Relaxed structures: MoReSn2S8

Biaxial strain was applied to MoReSn2S8 in the (0001) plane. Positive strain is tensile. The atoms and the rest of the lattice relaxed, so that the only stress is the imposed one.

MoReSn2S8 (P3m1), -1.5% biaxial strain in the (0001) plane, relaxed in PBE+D3(BJ) (VASP):
{"group": "P3m1", "cell": {"a": 3.342, "c": 23.688}, "sites": [["Mo", "1b", "1/3", "2/3", 0.6281], ["Re", "1a", 0, 0, 0.8742], ["S", "1a", 0, 0, 0.0515], ["S", "1a", 0, 0, 0.1912], ["S", "1a", 0, 0, 0.5644], ["S", "1a", 0, 0, 0.6915], ["S", "1b", "1/3", "2/3", 0.3065], ["S", "1b", "1/3", "2/3", 0.446], ["S", "1b", "1/3", "2/3", 0.8138], ["S", "1b", "1/3", "2/3", 0.9349], ["Sn", "1a", 0, 0, 0.3762], ["Sn", "1b", "1/3", "2/3", 0.1217]]}

MoReSn2S8 (P3m1), +1.5% biaxial strain in the (0001) plane, relaxed in PBE+D3(BJ) (VASP):
{"group": "P3m1", "cell": {"a": 3.444, "c": 23.445}, "sites": [["Mo", "1b", "1/3", "2/3", 0.628], ["Re", "1a", 0, 0, 0.8742], ["S", "1a", 0, 0, 0.0518], ["S", "1a", 0, 0, 0.1913], ["S", "1a", 0, 0, 0.5649], ["S", "1a", 0, 0, 0.6909], ["S", "1b", "1/3", "2/3", 0.3065], ["S", "1b", "1/3", "2/3", 0.4458], ["S", "1b", "1/3", "2/3", 0.8146], ["S", "1b", "1/3", "2/3", 0.934], ["Sn", "1a", 0, 0, 0.3761], ["Sn", "1b", "1/3", "2/3", 0.1219]]}

MoReSn2S8 (P3m1), +3% biaxial strain in the (0001) plane, relaxed in PBE+D3(BJ) (VASP):
{"group": "P3m1", "cell": {"a": 3.495, "c": 23.295}, "sites": [["Mo", "1b", "1/3", "2/3", 0.6277], ["Re", "1a", 0, 0, 0.8741], ["S", "1a", 0, 0, 0.0518], ["S", "1a", 0, 0, 0.1915], ["S", "1a", 0, 0, 0.5649], ["S", "1a", 0, 0, 0.6903], ["S", "1b", "1/3", "2/3", 0.3067], ["S", "1b", "1/3", "2/3", 0.4463], ["S", "1b", "1/3", "2/3", 0.8147], ["S", "1b", "1/3", "2/3", 0.9336], ["Sn", "1a", 0, 0, 0.3764], ["Sn", "1b", "1/3", "2/3", 0.122]]}

MoReSn2S8 (P3m1), +3% biaxial strain in the (0001) plane, other dimensions held, relaxed in PBE+D3(BJ) (VASP):
{"group": "P3m1", "cell": {"a": 3.495, "c": 23.568}, "sites": [["Mo", "1b", "1/3", "2/3", 0.6277], ["Re", "1a", 0, 0, 0.874], ["S", "1a", 0, 0, 0.0523], ["S", "1a", 0, 0, 0.1905], ["S", "1a", 0, 0, 0.5656], ["S", "1a", 0, 0, 0.6897], ["S", "1b", "1/3", "2/3", 0.3078], ["S", "1b", "1/3", "2/3", 0.4458], ["S", "1b", "1/3", "2/3", 0.8152], ["S", "1b", "1/3", "2/3", 0.9329], ["Sn", "1a", 0, 0, 0.3768], ["Sn", "1b", "1/3", "2/3", 0.1217]]}
